Relaxed structures: Mg2Cd3SSe4

One point defect at a time was put into Mg2Cd3SSe4: Mg vacancy (next to 3 S and 1 Se); Se vacancy (site 2 of 4); S interstitial. The perfect cell has 30 atoms. Its lattice was held, and the atoms relaxed.

A neutral Mg vacancy (next to 3 S and 1 Se) in Mg2Cd3SSe4 (Cm), 30-atom cell, spin-polarized, relaxed in r2SCAN:
29
Lattice="-6.3663 -3.6756 0 -6.3663 3.6756 0 2.1221 -1.2252 -17.3565" pbc="T T T"
Mg -6.368 -1.224 -17.297
Mg -2.124 -1.224 -17.306
Mg -4.246 2.451 -17.297
Se -6.357 -1.218 -14.727
Se -2.135 -1.218 -14.733
Se -4.245 2.439 -14.727
Cd -4.245 -2.441 -13.682
Cd -6.363 1.223 -13.681
Cd -2.131 1.221 -13.682
S -4.245 -2.728 -11.228
S -8.249 -2.311 -11.228
S -6.59 1.355 -11.227
Mg -8.48 0.005 -10.501
Mg 0 -0.009 -10.501
Se -4.238 -0.004 -8.235
Se -8.485 -0.002 -7.895
Se 0.004 -0.002 -7.895
Cd -6.263 -1.17 -7.069
Cd -2.216 -1.171 -7.067
Cd -4.241 2.333 -7.069
Se -6.358 -1.215 -4.397
Se -2.141 -1.214 -4.398
Se -4.249 2.438 -4.397
Cd -4.249 -2.457 -3.419
Cd -8.485 -2.443 -3.419
Cd -6.38 1.233 -3.422
Se -4.246 -2.453 -0.766
Se -8.487 -2.447 -0.766
Se -6.371 1.228 -0.77

A neutral Mg vacancy (next to 3 S and 1 Se) in Mg2Cd3SSe4 (Cm), 30-atom cell, spin-polarized, relaxed in PBEsol:
29
Lattice="-6.3358 -3.658 0 -6.3358 3.658 0 2.1119 -1.2193 -17.2119" pbc="T T T"
Mg -2.113 -1.219 -17.159
Mg -10.561 -1.217 -17.145
Mg -6.338 -1.219 -17.145
Se -6.332 -1.215 -14.573
Se -2.123 -1.213 -14.583
Se -4.225 2.433 -14.573
Cd -4.225 -2.424 -13.531
Cd -6.331 1.217 -13.536
Cd -2.125 1.213 -13.531
S -4.221 -2.613 -11.093
S -8.295 -2.354 -11.093
S -6.485 1.305 -11.097
Mg -8.443 -0.001 -10.457
Mg 0.003 -0.004 -10.457
Se -4.217 -0.004 -8.195
Se -6.329 -3.661 -7.831
Se -8.442 -0.004 -7.831
Cd -6.229 -1.164 -7.028
Cd -2.206 -1.165 -7.031
Cd -4.218 2.319 -7.028
Se -6.325 -1.208 -4.373
Se -2.131 -1.208 -4.377
Se -4.228 2.423 -4.373
Cd -8.442 -2.432 -3.411
Cd -4.227 -2.448 -3.411
Cd -6.351 1.228 -3.411
Se -8.445 -2.436 -0.778
Se -4.225 -2.443 -0.778
Se -6.341 1.223 -0.778

A neutral Se vacancy (site 2 of 4) in Mg2Cd3SSe4 (Cm), 30-atom cell, relaxed in r2SCAN:
29
Lattice="-6.3663 -3.6756 0 -6.3663 3.6756 0 2.1221 -1.2252 -17.3565" pbc="T T T"
Mg -4.13 2.385 -17.314
Se -6.363 -1.212 -14.819
Se -2.132 -1.234 -14.819
Se -4.251 2.454 -14.721
Cd -2.108 1.217 -13.769
Cd -4.254 -2.416 -13.744
Cd -6.401 1.216 -13.744
S -4.308 -2.381 -11.168
S -6.459 1.246 -11.168
S -2.169 1.252 -11.187
Mg -0.046 0.026 -10.478
Mg -8.597 0.018 -10.438
Mg -4.314 0.085 -10.438
Se -0.042 0.024 -7.88
Se -8.742 -0.004 -7.813
Se -4.368 0.222 -7.813
Cd -6.496 -1.154 -7.028
Cd -2.248 -1.148 -7.028
Cd -4.445 2.567 -6.387
Se -2.125 -1.378 -4.364
Se -6.235 -1.147 -4.364
Cd -4.319 -3.024 -3.755
Cd -5.907 1.577 -3.755
Cd -1.716 0.991 -3.339
Se -4.201 -2.551 -1.001
Se -6.258 1.238 -1.001
Se -2.056 1.187 -0.759
Mg -4.232 -0.09 -0.092
Mg -8.404 0.035 -0.092

A neutral Se vacancy (site 2 of 4) in Mg2Cd3SSe4 (Cm), 30-atom cell, relaxed in PBEsol:
29
Lattice="-6.3358 -3.658 0 -6.3358 3.658 0 2.1119 -1.2193 -17.2119" pbc="T T T"
Mg -4.096 2.365 -17.166
Se -6.336 -1.205 -14.685
Se -2.125 -1.227 -14.685
Se -4.234 2.445 -14.576
Cd -2.1 1.212 -13.651
Cd -4.235 -2.4 -13.624
Cd -6.375 1.21 -13.624
S -4.289 -2.364 -11.075
S -6.433 1.239 -11.075
S -2.159 1.247 -11.096
Mg -0.046 0.026 -10.395
Mg -8.56 0.017 -10.346
Mg -4.295 0.089 -10.346
Se -0.043 0.025 -7.798
Se -8.722 -0.004 -7.721
Se -4.358 0.24 -7.721
Cd -6.476 -1.145 -6.976
Cd -2.247 -1.135 -6.976
Cd -4.44 2.563 -6.295
Se -2.113 -1.383 -4.335
Se -6.195 -1.136 -4.335
Cd -4.306 -3.007 -3.747
Cd -5.885 1.575 -3.747
Cd -1.672 0.965 -3.312
Se -4.174 -2.55 -1.028
Se -6.214 1.232 -1.028
Se -2.033 1.174 -0.754
Mg -4.206 -0.101 -0.104
Mg -8.351 0.035 -0.104

A neutral S interstitial in Mg2Cd3SSe4 (Cm), 30-atom cell, relaxed in r2SCAN:
31
Lattice="-6.3663 -3.6756 0 -6.3663 3.6756 0 2.1221 -1.2252 -17.3565" pbc="T T T"
Mg -4.243 -4.694 -17.167
Mg -6.298 -1.262 -17.243
Mg -2.192 -1.259 -17.241
S -4.246 0.242 -17.042
Se -6.407 -1.339 -14.656
Se -2.084 -1.334 -14.654
Se -10.606 -1.214 -14.595
Cd -4.245 -2.436 -13.663
Cd -6.333 1.118 -13.737
Cd -2.152 1.118 -13.718
S -6.359 1.205 -11.195
S -2.128 1.205 -11.172
S -4.245 -2.449 -11.134
Mg -8.479 -0.01 -10.593
Mg -4.249 0.003 -10.555
Mg -0.004 -0.021 -10.587
Se -0.001 -0.015 -8.022
Se -8.449 0.059 -8.032
Se -4.283 0.065 -8.002
Cd -6.371 -1.252 -7.118
Cd -2.175 -1.163 -7.103
Cd -10.555 -1.149 -7.098
Se -6.367 -1.202 -4.479
Se -10.496 -1.032 -4.461
Se -2.236 -1.035 -4.465
Cd -6.366 1.451 -4.026
Cd -8.481 -2.318 -3.337
Cd -4.252 -2.314 -3.335
Se -6.368 0.317 -1.654
Se -10.533 1.17 -0.702
Se -2.2 1.167 -0.704

A neutral S interstitial in Mg2Cd3SSe4 (Cm), 30-atom cell, relaxed in PBEsol:
31
Lattice="-6.3358 -3.658 0 -6.3358 3.658 0 2.1119 -1.2193 -17.2119" pbc="T T T"
Mg -4.223 -4.676 -17.05
Mg -6.267 -1.259 -17.101
Mg -2.183 -1.255 -17.1
S -4.226 0.231 -16.872
Se -6.374 -1.342 -14.518
Se -2.075 -1.337 -14.517
Se -4.217 2.426 -14.476
Cd -4.223 -2.448 -13.553
Cd -6.303 1.104 -13.618
Cd -2.14 1.103 -13.598
S -6.327 1.197 -11.099
S -2.118 1.194 -11.076
S -4.224 -2.445 -11.043
Mg -8.437 -0.016 -10.516
Mg -4.229 -0.005 -10.477
Mg -0.004 -0.024 -10.507
Se -8.407 0.063 -7.954
Se -0.001 0.001 -7.94
Se -4.266 0.068 -7.924
Cd -2.161 -1.152 -7.051
Cd -6.341 -1.231 -7.04
Cd -10.508 -1.138 -7.047
Se -6.337 -1.167 -4.416
Se -10.446 -1.015 -4.431
Se -2.227 -1.019 -4.435
Cd -6.336 1.482 -3.964
Cd -8.445 -2.298 -3.326
Cd -4.228 -2.295 -3.324
Se -6.338 0.289 -1.652
Se -4.141 -2.491 -0.717
Se -2.194 1.164 -0.719
